Relaxed structures: Co5NiGa6

The outermost plane of Co on both faces of a (010) film of Co5NiGa6 was replaced by Fe, Ru or Rh. The film has 24 atoms in its cell. They relaxed, at the in-plane lattice that an earlier step gave it.

A (010) film of Co5NiGa6, about 12 Å thick ({110} on the underlying cubic axes), spin-polarized, relaxed in PBEsol:
24
Lattice="5.7268 0 0 0 4.0161 0 0 0 23.0591" pbc="T T F"
Ga 1.426 2.008 6.302
Ga 4.301 2.008 6.302
Co 0 0 6.619
Co 2.863 0 6.63
Ga 1.421 0 8.509
Ga 4.306 0 8.509
Ni 2.863 2.008 8.54
Co 0 2.008 8.571
Co 0 0 10.523
Co 2.863 0 10.524
Ga 1.429 2.008 10.532
Ga 4.298 2.008 10.532
Ga 1.429 0 12.527
Ga 4.298 0 12.527
Co 0 2.008 12.536
Co 2.863 2.008 12.535
Co 0 0 14.488
Ni 2.863 0 14.519
Ga 1.421 2.008 14.55
Ga 4.306 2.008 14.55
Co 0 2.008 16.44
Co 2.863 2.008 16.43
Ga 1.426 0 16.757
Ga 4.301 0 16.757

A (010) film of Co5NiGa6, about 12 Å thick ({110} on the underlying cubic axes), spin-polarized, relaxed in r2SCAN (doubtful):
24
Lattice="5.7268 0 0 0 4.0161 0 0 0 23.0591" pbc="T T F"
Ga 1.413 2.008 6.304
Ga 4.314 2.008 6.304
Co 0 0 6.536
Co 2.863 0 6.487
Ga 1.436 0 8.455
Ga 4.291 0 8.455
Co 0 2.008 8.539
Ni 2.863 2.008 8.513
Co 0 0 10.498
Co 2.863 0 10.498
Ga 1.435 2.008 10.532
Ga 4.292 2.008 10.532
Ga 1.435 0 12.527
Ga 4.292 0 12.527
Co 0 2.008 12.561
Co 2.863 2.008 12.562
Co 0 0 14.52
Ni 2.863 0 14.546
Ga 1.436 2.008 14.604
Ga 4.291 2.008 14.604
Co 0 2.008 16.523
Co 2.863 2.008 16.572
Ga 1.413 0 16.755
Ga 4.314 0 16.755

A (010) film of Co5NiGa6, about 12 Å thick ({110} on the underlying cubic axes), with Fe for the outermost Co, spin-polarized, relaxed in PBEsol:
24
Lattice="5.7268 0 0 0 4.0161 0 0 0 23.456" pbc="T T F"
Ga 1.42 2.008 6.462
Ga 4.307 2.008 6.462
Fe 0 0 6.776
Fe 2.863 0 6.757
Ga 1.428 0 8.728
Ga 4.298 0 8.728
Co 0 2.008 8.75
Ni 2.863 2.008 8.711
Co 0 0 10.727
Co 2.863 0 10.731
Ga 1.427 2.008 10.723
Ga 4.299 2.008 10.723
Ga 1.427 0 12.733
Ga 4.299 0 12.733
Co 0 2.008 12.729
Co 2.863 2.008 12.725
Co 0 0 14.706
Ni 2.863 0 14.745
Ga 1.428 2.008 14.728
Ga 4.298 2.008 14.728
Fe 0 2.008 16.68
Fe 2.863 2.008 16.699
Ga 1.42 0 16.994
Ga 4.307 0 16.994

A (010) film of Co5NiGa6, about 12 Å thick ({110} on the underlying cubic axes), with Fe for the outermost Co, spin-polarized, relaxed in r2SCAN (doubtful):
24
Lattice="5.7268 0 0 0 4.0161 0 0 0 23.456" pbc="T T F"
Ga 1.444 2.008 6.33
Ga 4.283 2.008 6.33
Fe 0 0 6.671
Fe 2.863 0 6.707
Co 0 2.008 8.55
Ni 2.863 2.008 8.589
Ga 1.421 0 8.755
Ga 4.305 0 8.755
Co 0 0 10.725
Co 2.863 0 10.73
Ga 1.416 2.008 10.694
Ga 4.311 2.008 10.694
Co 0 2.008 12.731
Co 2.863 2.008 12.726
Ga 1.416 0 12.762
Ga 4.311 0 12.762
Ga 1.421 2.008 14.701
Ga 4.305 2.008 14.701
Co 0 0 14.906
Ni 2.863 0 14.867
Fe 2.863 2.008 16.749
Fe 0 2.008 16.785
Ga 1.444 0 17.126
Ga 4.283 0 17.126

A (010) film of Co5NiGa6, about 12 Å thick ({110} on the underlying cubic axes), with Ru for the outermost Co, relaxed in PBEsol:
24
Lattice="5.7268 0 0 0 4.0161 0 0 0 23.456" pbc="T T F"
Ga 1.424 2.008 6.302
Ga 4.303 2.008 6.302
Ru 0 0 6.73
Ru 2.863 0 6.721
Ga 1.426 0 8.735
Ga 4.301 0 8.735
Ni 2.863 2.008 8.726
Co 0 2.008 8.758
Co 0 0 10.734
Co 2.863 0 10.736
Ga 1.426 2.008 10.714
Ga 4.3 2.008 10.714
Ga 1.426 0 12.742
Ga 4.3 0 12.742
Co 0 2.008 12.722
Co 2.863 2.008 12.72
Co 0 0 14.698
Ni 2.863 0 14.73
Ga 1.426 2.008 14.721
Ga 4.301 2.008 14.721
Ru 0 2.008 16.726
Ru 2.863 2.008 16.735
Ga 1.424 0 17.154
Ga 4.303 0 17.154

A (010) film of Co5NiGa6, about 12 Å thick ({110} on the underlying cubic axes), with Ru for the outermost Co, relaxed in r2SCAN:
24
Lattice="5.7268 0 0 0 4.0161 0 0 0 23.456" pbc="T T F"
Ga 1.423 2.008 6.282
Ga 4.303 2.008 6.282
Ru 0 0 6.709
Ru 2.863 0 6.701
Ga 1.426 0 8.717
Ga 4.301 0 8.717
Ni 2.863 2.008 8.733
Co 0 2.008 8.757
Co 0 0 10.73
Co 2.863 0 10.73
Ga 1.426 2.008 10.715
Ga 4.301 2.008 10.715
Ga 1.426 0 12.741
Ga 4.301 0 12.741
Co 0 2.008 12.726
Co 2.863 2.008 12.726
Co 0 0 14.699
Ni 2.863 0 14.723
Ga 1.426 2.008 14.739
Ga 4.301 2.008 14.739
Ru 0 2.008 16.747
Ru 2.863 2.008 16.755
Ga 1.423 0 17.174
Ga 4.303 0 17.174

A (010) film of Co5NiGa6, about 12 Å thick ({110} on the underlying cubic axes), with Rh for the outermost Co, relaxed in PBEsol:
24
Lattice="5.7268 0 0 0 4.0161 0 0 0 23.456" pbc="T T F"
Ga 1.432 2.008 6.298
Ga 4.295 2.008 6.298
Rh 0 0 6.709
Rh 2.863 0 6.73
Ga 1.418 0 8.732
Ga 4.309 0 8.732
Ni 2.863 2.008 8.733
Co 0 2.008 8.77
Co 0 0 10.732
Co 2.863 0 10.732
Ga 1.43 2.008 10.723
Ga 4.297 2.008 10.723
Ga 1.43 0 12.733
Ga 4.297 0 12.733
Co 0 2.008 12.724
Co 2.863 2.008 12.724
Co 0 0 14.686
Ni 2.863 0 14.723
Ga 1.418 2.008 14.724
Ga 4.309 2.008 14.724
Rh 0 2.008 16.747
Rh 2.863 2.008 16.726
Ga 1.432 0 17.158
Ga 4.295 0 17.158

A (010) film of Co5NiGa6, about 12 Å thick ({110} on the underlying cubic axes), with Rh for the outermost Co, relaxed in r2SCAN:
24
Lattice="5.7268 0 0 0 4.0161 0 0 0 23.456" pbc="T T F"
Ga 1.434 2.008 6.257
Ga 4.293 2.008 6.257
Rh 0 0 6.687
Rh 2.863 0 6.709
Ga 1.419 0 8.715
Ga 4.308 0 8.715
Ni 2.863 2.008 8.736
Co 0 2.008 8.761
Co 0 0 10.728
Co 2.863 0 10.73
Ga 1.428 2.008 10.72
Ga 4.298 2.008 10.72
Ga 1.428 0 12.736
Ga 4.298 0 12.736
Co 0 2.008 12.728
Co 2.863 2.008 12.726
Co 0 0 14.695
Ni 2.863 0 14.72
Ga 1.419 2.008 14.741
Ga 4.308 2.008 14.741
Rh 2.863 2.008 16.747
Rh 0 2.008 16.769
Ga 1.434 0 17.199
Ga 4.293 0 17.199
